Relaxed structures: HfSn3O8

One point defect at a time was put into HfSn3O8: Hf-on-Sn antisite (site 1 of 2); Hf-on-Sn antisite (site 2 of 2); H interstitial. The perfect cell has 24 atoms. Its lattice was held, and the atoms relaxed.

A neutral Hf-on-Sn antisite (site 1 of 2) in HfSn3O8 (Cmmm), 24-atom cell, relaxed in PBE (Quantum ESPRESSO):
24
Lattice="-4.8176 -4.8318 0 4.8481 -4.8338 0 0.0153 -4.8328 6.4782" pbc="T T T"
Sn 0.015 -4.833 0.014
O 0.969 -8.724 1.616
Sn -2.393 -7.249 1.609
Sn 2.439 -7.25 1.619
O -0.924 -5.775 1.634
O 3.91 -5.775 1.616
O 0.955 -3.89 1.634
Hf 0.031 -9.666 3.232
O -1.453 -8.187 3.232
O 3.379 -8.187 3.243
O -3.334 -6.311 3.232
O 1.499 -6.313 3.243
Hf 0.015 -4.833 3.25
O -0.903 -10.602 4.857
O -3.865 -8.725 4.862
O 0.964 -8.729 4.857
Hf -2.393 -7.249 4.854
Sn 2.439 -7.25 4.86
O -0.922 -5.772 4.862
O 1.507 -11.138 6.477
O -1.446 -8.193 6.477
O 3.384 -8.191 6.472
O 1.495 -6.308 6.472
Sn 0.015 -4.833 6.473

A neutral Hf-on-Sn antisite (site 2 of 2) in HfSn3O8 (Cmmm), 24-atom cell, relaxed in PBE (Quantum ESPRESSO):
{"group": "Immm", "cell": {"a": 6.823, "b": 6.846, "c": 12.956}, "sites": [["Hf", "2a", 0, 0, 0], ["Hf", "4i", 0, 0, 0.2494], ["O", "4g", 0, 0.3049, 0], ["O", "4h", 0, 0.3064, 0.5], ["O", "8l", 0, 0.3061, 0.2494], ["O", "8m", 0.1938, 0, 0.1253], ["O", "8m", 0.1941, 0, 0.375], ["Sn", "2c", 0, 0, 0.5], ["Sn", "4j", 0, 0.5, 0.1241], ["Sn", "4j", 0, 0.5, 0.3743]]}

A neutral H interstitial in HfSn3O8 (Cmmm), 24-atom cell, relaxed in PBE (Quantum ESPRESSO):
25
Lattice="-4.8176 -4.8318 0 4.8481 -4.8338 0 0.0153 -4.8328 6.4782" pbc="T T T"
Sn 0.002 -9.474 0
O -1.418 -8.014 0
O 1.5 -6.368 0
Sn 0.061 -4.882 0
O -1.222 -3.198 0
H 0.456 -2.231 0
O 1.235 -1.609 0
O 1.088 -8.745 1.621
Sn 2.518 -7.214 1.607
O -0.967 -5.7 1.634
O 3.899 -5.647 1.621
O 1.051 -3.923 1.628
Sn -2.333 -7.257 1.7
Hf 0.094 -9.651 3.24
O 3.506 -8.119 3.201
O 1.496 -6.337 3.215
Hf 0.079 -4.819 3.238
O -1.326 -8.118 3.277
O -3.337 -6.336 3.263
O -0.952 -10.533 4.844
Sn 2.5 -7.258 4.778
O 1.066 -8.756 4.85
O -3.745 -8.744 4.857
Sn -2.315 -7.213 4.872
O -0.934 -5.646 4.858
